Relaxed structures: ZrPd2Cu

Films of ZrPd2Cu with (100) faces were cut to different thicknesses. Each has the bulk's composition, and bare surfaces. Indices refer to the conventional cell of the ordered crystal (I4/mmm). On the tetragonal axes of the simpler crystal in which Cu and Zr aren't told apart, (100) is of the type {110}. The in-plane lattice was held at the bulk's, and all atoms relaxed.

ZrPd2Cu (I4/mmm), relaxed in r2SCAN+rVV10:
{"group": "I4/mmm", "cell": {"a": 3.961, "c": 7.809}, "sites": [["Cu", "2b", 0, 0, 0.5], ["Pd", "4d", 0, 0.5, 0.25], ["Zr", "2a", 0, 0, 0]]}

The (100) surface of ZrPd2Cu (I4/mmm), 3.9 Å film, relaxed in r2SCAN:
8
Lattice="7.8342 0 0 0 3.9778 0 0 0 14.9724" pbc="T T F"
Pd 1.95 0 6.534
Pd 5.884 0 6.534
Zr 3.917 1.989 6.508
Cu 0 1.989 6.595
Cu 3.917 0 8.378
Pd 1.967 1.989 8.438
Pd 5.867 1.989 8.438
Zr 0 0 8.465

The (100) surface of ZrPd2Cu (I4/mmm), 3.9 Å film, relaxed in PBEsol:
8
Lattice="7.7946 0 0 0 3.9449 0 0 0 14.9724" pbc="T T F"
Pd 1.922 0 6.544
Pd 5.873 0 6.544
Zr 3.897 1.972 6.517
Cu 0 1.972 6.61
Cu 3.897 0 8.363
Pd 1.976 1.972 8.428
Pd 5.819 1.972 8.428
Zr 0 0 8.456

The (100) surface of ZrPd2Cu (I4/mmm), 3.9 Å film, relaxed in r2SCAN+rVV10:
8
Lattice="7.8085 0 0 0 3.9615 0 0 0 14.9724" pbc="T T F"
Pd 1.933 0 6.534
Pd 5.876 0 6.534
Zr 3.904 1.981 6.497
Cu 0 1.981 6.602
Cu 3.904 0 8.371
Pd 1.972 1.981 8.438
Pd 5.837 1.981 8.438
Zr 0 0 8.475

The (100) surface of ZrPd2Cu (I4/mmm), 5.9 Å film, relaxed in r2SCAN:
12
Lattice="7.8342 0 0 0 3.9778 0 0 0 16.9449" pbc="T T F"
Pd 2.025 0 6.546
Pd 5.809 0 6.546
Cu 0 1.989 6.509
Zr 3.917 1.989 6.476
Zr 0 0 8.472
Cu 3.917 0 8.472
Pd 2.03 1.989 8.472
Pd 5.805 1.989 8.472
Pd 2.025 0 10.399
Pd 5.809 0 10.399
Cu 0 1.989 10.436
Zr 3.917 1.989 10.469

The (100) surface of ZrPd2Cu (I4/mmm), 5.9 Å film, relaxed in PBEsol:
12
Lattice="7.7946 0 0 0 3.9449 0 0 0 16.9449" pbc="T T F"
Cu 0 1.972 6.531
Zr 3.897 1.972 6.492
Pd 2.005 0 6.566
Pd 5.79 0 6.566
Zr 0 0 8.472
Cu 3.897 0 8.472
Pd 2.027 1.972 8.472
Pd 5.767 1.972 8.472
Pd 2.005 0 10.379
Pd 5.79 0 10.379
Cu 0 1.972 10.414
Zr 3.897 1.972 10.453

The (100) surface of ZrPd2Cu (I4/mmm), 5.9 Å film, relaxed in r2SCAN+rVV10:
12
Lattice="7.8085 0 0 0 3.9615 0 0 0 16.9449" pbc="T T F"
Pd 2.012 0 6.55
Pd 5.796 0 6.55
Cu 0 1.981 6.51
Zr 3.904 1.981 6.468
Zr 0 0 8.472
Cu 3.904 0 8.472
Pd 2.029 1.981 8.472
Pd 5.779 1.981 8.472
Pd 2.012 0 10.395
Pd 5.796 0 10.395
Cu 0 1.981 10.435
Zr 3.904 1.981 10.477

The (100) surface of ZrPd2Cu (I4/mmm), 7.9 Å film, relaxed in r2SCAN:
16
Lattice="7.8342 0 0 0 3.9778 0 0 0 18.9173" pbc="T T F"
Pd 2.013 0 6.53
Pd 5.821 0 6.53
Cu 0 1.989 6.474
Zr 3.917 1.989 6.507
Zr 0 0 8.422
Cu 3.917 0 8.45
Pd 1.988 1.989 8.47
Pd 5.846 1.989 8.47
Pd 1.929 0 10.447
Pd 5.905 0 10.447
Cu 0 1.989 10.468
Zr 3.917 1.989 10.495
Zr 0 0 12.41
Cu 3.917 0 12.443
Pd 1.904 1.989 12.387
Pd 5.93 1.989 12.387

The (100) surface of ZrPd2Cu (I4/mmm), 7.9 Å film, relaxed in PBEsol:
16
Lattice="7.7946 0 0 0 3.9449 0 0 0 18.9173" pbc="T T F"
Cu 0 1.972 6.5
Zr 3.897 1.972 6.527
Pd 1.997 0 6.56
Pd 5.797 0 6.56
Zr 0 0 8.428
Cu 3.897 0 8.458
Pd 1.982 1.972 8.479
Pd 5.813 1.972 8.479
Pd 1.916 0 10.438
Pd 5.879 0 10.438
Cu 0 1.972 10.459
Zr 3.897 1.972 10.489
Zr 0 0 12.391
Cu 3.897 0 12.417
Pd 1.9 1.972 12.357
Pd 5.895 1.972 12.357

The (100) surface of ZrPd2Cu (I4/mmm), 7.9 Å film, relaxed in r2SCAN+rVV10:
16
Lattice="7.8085 0 0 0 3.9615 0 0 0 18.9173" pbc="T T F"
Pd 2 0 6.537
Pd 5.808 0 6.537
Cu 0 1.981 6.477
Zr 3.904 1.981 6.502
Zr 0 0 8.427
Cu 3.904 0 8.45
Pd 1.984 1.981 8.473
Pd 5.825 1.981 8.473
Pd 1.921 0 10.444
Pd 5.888 0 10.444
Cu 0 1.981 10.468
Zr 3.904 1.981 10.491
Zr 0 0 12.415
Cu 3.904 0 12.441
Pd 1.904 1.981 12.381
Pd 5.904 1.981 12.381
